Tetragonal ZrSn2GeO8 from first principles

ZrSn2GeO8 was derived from Zr3GeO8 (I-42m) by replacing 66.7% of the Zr by Sn in an ordered pattern.

Method
PBE: plane-wave DFT (our DFT code), gave the structure
MACE-MPA-0: machine-learned potential, relaxed for itself
PBEsol: plane-wave DFT (VASP), relaxed for itself

Computing times, on virtual CPUs of a shared Intel Xeon (Granite Rapids) server
Method | k-points | One run
PBE (our DFT code) | 6×6×6 | 88 s on 1 CPU
PBEsol (VASP) | 6×6×6 | not given
MACE-MPA-0 | n/a | under 1 s on 1 CPU
One run is the wall time to compute the 12-atom cell from scratch, at fixed geometry with those k-points, plus any analysis of its bands, orbitals and charges, which differs between methods.

Properties
Property | PBE | MACE-MPA-0 | PBEsol
Band gap (eV) | 1.90 | n/a | 2.12
Formation energy (eV/atom) | −1.963 | −2.144 | −2.140
Volume per atom (Å³) | 11.28 | 11.29 | 10.90
Harmonic-mean electron mass (m_e) | 0.267 | n/a | 0.277
Harmonic-mean hole mass (m_e) | 3.16 | n/a | n/a

In PBE the gap is indirect; the valence edge is mainly O p; the conduction edge is mainly Sn s and O s.

Stability
At 0 K, PBE finds it unstable against strain.

Structure
The crystal is tetragonal (I-4). Its primitive cell in extended XYZ format, in Å:
12
Lattice="-2.5165 2.5165 5.3451 2.5165 -2.5165 5.3451 2.5165 2.5165 -5.3451" pbc="T T T"
O 0.954 1.022 3.611
O 1.022 -0.954 7.079
O 1.495 3.471 1.734
O 1.562 1.495 -1.734
O 1.206 0.981 0.925
O 0.981 3.827 -0.925
O 1.535 -1.31 4.42
O 1.31 1.535 6.27
Ge 0 0 0
Sn 0 0 5.345
Sn 0 2.517 2.673
Zr 2.517 0 2.673

Zr has 8 O at 2.09 to 2.39 Å; Sn has 8 O at 2.01 to 2.62 Å; Ge has 4 O at 1.81 Å.